Relaxed structures: Ti8In

In Ti8In, every Ti atom was replaced by Hf or Ta. Each began in the structure of Ti8In, and the atoms and the lattice relaxed within its symmetry.

Hf8In (I4/mmm), relaxed in PBEsol (GPAW):
{"group": "I4/mmm", "cell": {"a": 9.494, "c": 4.291}, "sites": [["Hf", "8h", 0.1683, 0.1683, 0.5], ["Hf", "8i", 0, 0.3349, 0], ["In", "2a", 0, 0, 0]]}

Hf8In (I4/mmm), held on the lattice of Ti8In, relaxed in r2SCAN (VASP):
{"group": "I4/mmm", "cell": {"a": 8.941, "c": 3.991}, "sites": [["Hf", "8h", 0.1667, 0.1667, 0.5], ["Hf", "8i", 0, 0.3331, 0], ["In", "2a", 0, 0, 0]]}

Hf8In (I4/mmm), held on the lattice of Ti8In, relaxed in PBEsol (GPAW):
{"group": "I4/mmm", "cell": {"a": 8.861, "c": 3.91}, "sites": [["Hf", "8h", 0.1663, 0.1663, 0.5], ["Hf", "8i", 0, 0.3328, 0], ["In", "2a", 0, 0, 0]]}
